Relaxed structures: WIr3

Films of WIr3 with (111) faces were cut to different thicknesses. Each has the bulk's composition, and bare surfaces. The in-plane lattice was held at the bulk's, and all atoms relaxed.

WIr3 (Pm-3m), relaxed in SOGGA (VASP):
{"group": "Pm-3m", "cell": {"a": 3.848}, "sites": [["Ir", "3c", 0, 0.5, 0.5], ["W", "1a", 0, 0, 0]]}

The (111) surface of WIr3 (Pm-3m), 4.5 Å film, relaxed in r2SCAN (VASP):
8
Lattice="5.483 0 0 -2.7415 4.7484 0 0 0 15.228" pbc="T T F"
Ir 0 1.632 6.552
W 2.742 1.583 6.618
Ir -1.328 3.932 6.552
Ir 1.328 3.932 6.552
W 0 3.166 8.61
Ir 1.413 0.816 8.676
Ir 4.07 0.816 8.676
Ir 2.742 3.116 8.676

The (111) surface of WIr3 (Pm-3m), 4.5 Å film, relaxed in PBEsol (GPAW):
8
Lattice="5.4515 0 0 -2.7257 4.7211 0 0 0 15.228" pbc="T T F"
Ir 0 1.62 6.56
W 2.726 1.574 6.61
Ir -1.323 3.911 6.56
Ir 1.323 3.911 6.56
W 0 3.147 8.618
Ir 1.403 0.81 8.668
Ir 4.049 0.81 8.668
Ir 2.726 3.101 8.668

The (111) surface of WIr3 (Pm-3m), 4.5 Å film, relaxed in SOGGA (VASP):
8
Lattice="5.4415 0 0 -2.7208 4.7125 0 0 0 15.228" pbc="T T F"
Ir 0 1.616 6.562
W 2.721 1.571 6.609
Ir -1.322 3.905 6.562
Ir 1.322 3.905 6.562
W 0 3.142 8.619
Ir 1.399 0.808 8.666
Ir 4.042 0.808 8.666
Ir 2.721 3.097 8.666

The (111) surface of WIr3 (Pm-3m), 6.7 Å film, relaxed in r2SCAN (VASP):
12
Lattice="5.483 0 0 -2.7415 4.7484 0 0 0 17.4561" pbc="T T F"
Ir 0 1.627 6.558
W 2.742 1.583 6.558
Ir -1.333 3.935 6.558
Ir 1.333 3.935 6.558
Ir 1.371 0.791 8.728
Ir 4.112 0.791 8.728
W 0 3.166 8.728
Ir 2.742 3.166 8.728
W 0 0 10.898
Ir -1.333 2.396 10.898
Ir 1.333 2.396 10.898
Ir 0 4.705 10.898

The (111) surface of WIr3 (Pm-3m), 6.7 Å film, relaxed in PBEsol (GPAW):
12
Lattice="5.4515 0 0 -2.7257 4.7211 0 0 0 17.4561" pbc="T T F"
Ir 0 1.614 6.569
W 2.726 1.574 6.561
Ir -1.328 3.914 6.569
Ir 1.328 3.914 6.569
Ir 1.363 0.787 8.728
Ir 4.089 0.787 8.728
W 0 3.147 8.728
Ir 2.726 3.147 8.728
W 0 0 10.895
Ir -1.328 2.381 10.887
Ir 1.328 2.381 10.887
Ir 0 4.681 10.887

The (111) surface of WIr3 (Pm-3m), 6.7 Å film, relaxed in SOGGA (VASP):
12
Lattice="5.4415 0 0 -2.7208 4.7125 0 0 0 17.4561" pbc="T T F"
Ir 0 1.61 6.573
W 2.721 1.571 6.564
Ir -1.326 3.907 6.573
Ir 1.326 3.907 6.573
Ir 1.36 0.785 8.728
Ir 4.081 0.785 8.728
W 0 3.142 8.728
Ir 2.721 3.142 8.728
W 0 0 10.892
Ir -1.326 2.376 10.883
Ir 1.326 2.376 10.883
Ir 0 4.673 10.883

The (111) surface of WIr3 (Pm-3m), 8.9 Å film, relaxed in r2SCAN (VASP):
16
Lattice="5.483 0 0 -2.7415 4.7484 0 0 0 19.6841" pbc="T T F"
Ir 0 1.615 6.528
Ir -1.343 3.941 6.528
Ir 1.343 3.941 6.528
W 2.742 1.583 6.6
W 0 3.166 8.57
Ir 1.369 0.791 8.735
Ir 4.114 0.791 8.735
Ir 2.742 3.167 8.735
Ir -1.369 2.375 10.949
Ir 1.369 2.375 10.949
Ir 0 4.747 10.949
W 0 0 11.114
W 2.742 1.583 13.085
Ir 0 1.551 13.156
Ir -1.398 3.973 13.156
Ir 1.398 3.973 13.156

The (111) surface of WIr3 (Pm-3m), 8.9 Å film, relaxed in PBEsol (GPAW):
16
Lattice="5.4515 0 0 -2.7257 4.7211 0 0 0 19.6841" pbc="T T F"
Ir 0 1.603 6.549
Ir -1.338 3.92 6.549
Ir 1.338 3.92 6.549
W 2.726 1.574 6.601
W 0 3.147 8.593
Ir 1.363 0.787 8.741
Ir 4.089 0.787 8.741
Ir 2.726 3.148 8.741
Ir 2.726 0 10.943
Ir -1.363 2.361 10.943
Ir 1.363 2.361 10.943
W 0 0 11.091
Ir 0 1.545 13.135
W 2.726 1.574 13.083
Ir -1.388 3.949 13.135
Ir 1.388 3.949 13.135

The (111) surface of WIr3 (Pm-3m), 8.9 Å film, relaxed in SOGGA (VASP):
16
Lattice="5.4415 0 0 -2.7208 4.7125 0 0 0 19.6841" pbc="T T F"
Ir 0 1.6 6.557
W 2.721 1.571 6.606
Ir -1.335 3.913 6.557
Ir 1.335 3.913 6.557
W 0 3.142 8.601
Ir 1.36 0.785 8.743
Ir 4.082 0.785 8.743
Ir 2.721 3.142 8.743
Ir -1.36 2.357 10.942
Ir 1.36 2.357 10.942
Ir 0 4.712 10.942
W 0 0 11.083
Ir 0 1.542 13.127
W 2.721 1.571 13.078
Ir -1.385 3.942 13.127
Ir 1.385 3.942 13.127
